Relaxed structures: TiSTe

In a sheet of strained TiSTe, one S atom in 12 was replaced by P or Cl. All runs used one cell of 36 atoms, in which the atoms relaxed at a fixed lattice.

A sheet of TiSTe, under +3% of biaxial strain in its plane, relaxed in PBEsol:
36
Lattice="0 12.5619 0 -10.8789 -6.281 0 0 0 16.1346" pbc="T T F"
Te -9.066 -3.14 6.557
Te -5.439 -3.14 6.557
Te -7.253 0 6.557
Te -3.626 0 6.557
Te 0 0 6.557
Te -9.066 3.14 6.557
Te -5.439 3.14 6.557
Te -1.813 3.14 6.557
Te -7.253 6.281 6.557
Te -3.626 6.281 6.557
Te 0 6.281 6.557
Te -1.813 9.421 6.557
Ti -7.253 -4.187 8.412
Ti -9.066 -1.047 8.412
Ti -5.439 -1.047 8.412
Ti -1.813 -1.047 8.412
Ti -7.253 2.094 8.412
Ti -3.626 2.094 8.412
Ti 0 2.094 8.412
Ti -9.066 5.234 8.412
Ti -5.439 5.234 8.412
Ti -1.813 5.234 8.412
Ti -3.626 8.375 8.412
Ti 0 8.375 8.412
S -9.066 -5.234 9.572
S -7.253 -2.094 9.572
S -3.626 -2.094 9.572
S -9.066 1.047 9.572
S -5.439 1.047 9.572
S -1.813 1.047 9.572
S -7.253 4.187 9.572
S -3.626 4.187 9.572
S 0 4.187 9.572
S -5.439 7.328 9.572
S -1.813 7.328 9.572
S 0 10.468 9.572

P substituting for S in a sheet of TiSTe, under +3% of biaxial strain in its plane, 1 in 12, relaxed in PBEsol:
36
Lattice="0 12.5619 0 -10.8789 -6.281 0 0 0 16.1346" pbc="T T F"
Te -9.066 -3.138 6.554
Te -5.442 -3.142 6.554
Te -7.253 0.006 6.553
Te -3.631 -0.004 6.553
Te -0.002 -0.001 6.554
Te -9.066 3.143 6.554
Te -5.434 3.138 6.553
Te -1.811 3.139 6.554
Te -7.25 6.28 6.554
Te -3.621 6.277 6.553
Te 0.001 6.287 6.553
Te -1.819 9.419 6.553
Ti -10.848 -4.205 8.426
Ti -7.284 -4.205 8.426
Ti -5.456 -1.056 8.412
Ti -1.821 -1.051 8.415
Ti -9.066 -1.038 8.415
Ti -7.252 2.113 8.412
Ti -3.61 2.083 8.412
Ti -5.432 5.23 8.415
Ti -1.796 5.225 8.412
Ti -9.066 5.27 8.426
Ti -3.642 8.364 8.412
Ti -0.001 8.394 8.412
P -9.066 -5.234 9.623
S -10.864 -2.087 9.571
S -7.268 -2.087 9.571
S -3.639 -2.101 9.563
S -5.439 1.047 9.559
S -1.811 1.031 9.571
S -9.066 1.062 9.563
S -7.24 4.197 9.571
S -3.613 4.18 9.563
S -5.442 7.311 9.571
S -1.813 7.328 9.559
S -0.013 10.478 9.571

Cl substituting for S in a sheet of TiSTe, under +3% of biaxial strain in its plane, 1 in 12, relaxed in PBEsol:
36
Lattice="0 12.5619 0 -10.8789 -6.281 0 0 0 16.1346" pbc="T T F"
Te -5.402 -3.119 6.538
Te -9.066 3.097 6.538
Te -1.85 3.162 6.538
Te -10.863 -6.272 6.562
Te -9.066 -3.159 6.562
Te -7.249 -0.001 6.559
Te -3.628 0.004 6.559
Te -5.442 3.138 6.559
Te -7.269 6.29 6.562
Te -3.625 6.285 6.559
Te -0.004 6.28 6.559
Te -1.811 9.419 6.559
Ti -7.138 -4.121 8.351
Ti -9.066 -1.065 8.403
Ti -5.422 -1.033 8.419
Ti -1.797 -1.038 8.403
Ti -7.25 2.072 8.419
Ti -3.647 2.102 8.419
Ti -0.115 2.16 8.351
Ti -9.066 5.101 8.351
Ti -5.455 5.243 8.403
Ti -1.831 5.248 8.419
Ti -3.606 8.383 8.419
Ti -0.003 8.353 8.419
Cl -9.066 -5.234 9.627
S -7.24 -2.095 9.579
S -3.606 -2.082 9.585
S -9.066 1.024 9.585
S -5.439 1.047 9.605
S -1.818 1.059 9.579
S -10.871 4.177 9.579
S -7.261 4.177 9.579
S -3.646 4.199 9.585
S -0.013 4.185 9.579
S -5.435 7.34 9.579
S -1.813 7.328 9.605
